Crystal record: Sn2Ge3Te5 (R3m)

The starting structure is that of GeTe (R3m), with 2/5 of the Ge replaced by Sn in one ordered arrangement.

How was it computed?
Our DFT code relaxed the cell in r2SCAN+rVV10, with our DFT code's soft PAW datasets, plane waves to 500 eV, Gaussian smearing of 0.02 eV. A copy was also relaxed with rVV10 (our DFT code).

Computing times, on virtual CPUs of a shared AMD EPYC server
Method | k-points | One run
r2SCAN+rVV10 (our DFT code) | 7×7×7 | 78 s on 2 CPUs
r2SCAN+rVV10 (VASP) | 7×7×7 | not given
rVV10 (our DFT code) | 7×7×7 | 2.2 min on 1 CPU
MGGAC (VASP) | 7×7×7 | not given
mBJ (VASP) | 7×7×7 | not given
r2SCAN (our DFT code) | 7×7×7 | 1.7 min on 1 CPU
HSE06 (our DFT code) | 3×3×3 | 56 s on 2 CPUs
One run is the wall time to compute the 10-atom cell from scratch, at fixed geometry with those k-points, plus any analysis of its bands, orbitals and charges, which differs between methods. Semilocal runs correct the energies, forces and stresses of HSE06 (our DFT code) for a coarse k-mesh, and a single run's time leaves them out.

What does the calculation predict?
Property | Method and value
Formation energy (eV/atom) | r2SCAN+rVV10 gives −0.129, rVV10 gives −0.191
Bulk modulus (GPa) | rVV10 gives 33
Shear modulus (GPa) | rVV10 gives 19

What is known of its stability?
The polar vibrations of monochalcogenides of Ge, Sn or Pb are sensitive to the pseudopotential, the basis and, with a narrow gap or none, the k-mesh. Under one functional, two programs can differ on them by tens of cm⁻¹, and even on whether the cell is stable, so a difference between methods needn't come from the functional. At 0 K, rVV10 finds no imaginary vibration at the zone centre.

Where are the atoms?
The crystal is trigonal (R3m). Its primitive cell in fractional coordinates:
a, b, c = 4.283, 4.283, 18.464 Å; α, β, γ = 90°, 96.66°, 120°
Ge 0.0014 0.0007 0.0022
Ge 0.6048 0.8024 0.4073
Ge 0.3979 0.199 0.5969
Sn 0.8028 0.4014 0.2042
Sn 0.1995 0.5998 0.7993
Te 0.1973 0.0986 0.2959
Te 0.9902 0.4951 0.4852
Te 0.7833 0.8916 0.6749
Te 0.5941 0.297 0.8911
Te 0.3867 0.6934 0.08

Sn has 6 Te at 2.99 to 3.36 Å; Ge has 6 Te at 2.85 to 3.21 Å.